Tetragonal CsBe4P3 from first principles

The starting structure is a calculated one, made by putting other elements into a structure from the Materials Project or the Crystallography Open Database and relaxing it with the learned potential PET-OMat.

The geometry is from r2SCAN (VASP, 450 eV cutoff) under symmetry constraints. Single-point runs followed with the hybrid HSE06 (VASP).

Computing times, on virtual CPUs of a shared Intel Xeon server
Method | k-points | One run
r2SCAN (VASP) | 7×7×3 | not given
TPSS (Quantum ESPRESSO) | 7×7×3 | 2.6 min on 1 CPU
DD-r2SCANH (VASP) | 4×4×2 | not given
HSE06 (VASP) | 4×4×2 | not given
One run is the wall time to compute the 8-atom cell from scratch, at fixed geometry with those k-points, plus any analysis of its bands, orbitals and charges, which differs between methods. One run of DD-r2SCANH (VASP) leaves out the run for its permittivity.

The formation energy's elemental references include orthorhombic P. For the thermal conductivity, force constants were fitted to randomly displaced supercells, with k-meshes of their own, for the phonons' Boltzmann equation with three-phonon, four-phonon and isotope scattering. The crystal is perfect, ordered and at its 0 K volume, and conduction and scattering by electrons are left out. With r2SCAN or PBEsol, half of about 90 measured crystals came within a fifth and nine in ten within a factor of 2, not counting the softest and most anharmonic, for which no value is given. Where no program gave Born charges under r2SCAN, PBEsol's were used, which in eleven tests changed a value by up to 4%.

data_CsBe4P3
_symmetry_space_group_name_H-M 'P4/mmm'
_symmetry_Int_Tables_number 123
_cell_length_a 3.681
_cell_length_b 3.681
_cell_length_c 10.114
_cell_angle_alpha 90
_cell_angle_beta 90
_cell_angle_gamma 90
loop_
_atom_site_label
_atom_site_fract_x
_atom_site_fract_y
_atom_site_fract_z
Be1 0 0.5 0.3615
P1 0 0 0.5
P2 0.5 0.5 0.2493
Cs1 0 0 0

Method | Band gap (eV) | Formation energy (eV/atom) | Volume per atom (Å³) | Mean lattice thermal conductivity at 300 K (W/(m K))
r2SCAN | 1.19 | −0.458 | 17.13 | 9.72
HSE06 | 1.48 | n/a | n/a | n/a

In r2SCAN the valence edge is mainly P p; the conduction edge is mainly Be p and P s. PBEsol in the program VASP disagrees on the band gap, giving 0.69 eV. All-electron LDA in the program FLEUR disagrees on the band gap, giving 0.74 eV.

At 0 K, r2SCAN finds no imaginary vibration at the zone centre, though the machine-learned potential PET-OMat-S finds it unstable, with imaginary vibration in a supercell of 32 atoms (down to 28i cm⁻¹).